Magnetic moments of MgMnPt4 (I4/mcm)

The starting structure is that of MgRuSn4 (I4/mcm), with Ru replaced by Mn, and Sn replaced by Pt.

Method
VASP relaxed the atoms and the lattice in PBE, with PBE PAW potentials (Mg, Mn_pv, Pt), a 520 eV cutoff, Gaussian smearing of 0.1 eV and 6×6×6 k-points along the computed cell's own vectors. The spins are collinear and spin–orbit coupling is left out, so no moment has an orbital part. An atom's moment is the part within a sphere round it, so the atoms' moments needn't add up to the cell's. In a test, such moments on V to Ni lay typically 0.2 to 0.4 μB from measured ordered moments. In a test, a search of spin orders like the one below ended with antiparallel spins for three in four known antiferromagnets, and with parallel ones for seven in eight ferromagnets.

Computing times, on virtual CPUs of a shared Intel Xeon server
Method | k-points | Work | Runs | Total CPU time
PBE (VASP) | 6×6×6 | 1 cell of 12 atoms, relaxed | 8 | 2.6 h
A total includes any relaxation, mostly from another method's geometry, and further runs for band edges, spin states, other properties or references, whose cells and meshes can differ.

A machine-learned potential finds that the relaxed structure, once disturbed, distorts and gains about 161 meV per atom or more. The PBE formation energy is against the pure elements, each relaxed by the same method, and has no fitted corrections. In a test on known compounds, such values lay typically 0.05 eV per atom from measured enthalpies, and over 0.18 in one case of ten. It doesn't show whether the crystal is stable against other compounds.

Results
Property | Method and value
Net spin moment of the 12-atom cell | PBE gives 0.00 μB
Formation energy | PBE gives −0.197 eV/atom
Volume | PBE gives 16.19 Å³ per atom

In PBE the state given has antiparallel spins that cancel, and no gap or one of under 0.1 eV. Its spins started with sizes of 4 μB on Mn. The crystal was first relaxed from a start with parallel spins, and two other patterns of signs were then tried at that geometry. The lower lay 52 meV per atom of Mn below the first state, so it was relaxed in its turn and is the one given. The first had parallel spins, with a net moment of 7.84 μB for this cell. An order that wasn't tried may lie lower. The relaxation kept the symmetry of the atoms and their starting spins. Any distortions of under 0.02 Å were then averaged out.

Structure
The crystal is tetragonal (I4/mcm). Its 12-atom cell in fractional coordinates:
a, b, c = 6.939, 6.939, 6.939 Å; α, β, γ = 129.44°, 129.44°, 74.31°
Mg 0.5 0.5 0
Mg 0 0 0
Mn 0.75 0.75 0
Mn 0.25 0.25 0
Pt 0.7081 0.5205 0.5
Pt 0.5205 0.0205 0.8124
Pt 0.2081 0.7081 0.1876
Pt 0.7919 0.2919 0.8124
Pt 0.4795 0.9795 0.1876
Pt 0.2919 0.4795 0.5
Pt 0.9795 0.7919 0.5
Pt 0.0205 0.2081 0.5

Spin moments in μB, in the same order of atoms:
PBE: 0.00 0.00 3.36 −3.36 0.00 0.00 0.00 0.00 0.00 0.00 0.00 0.00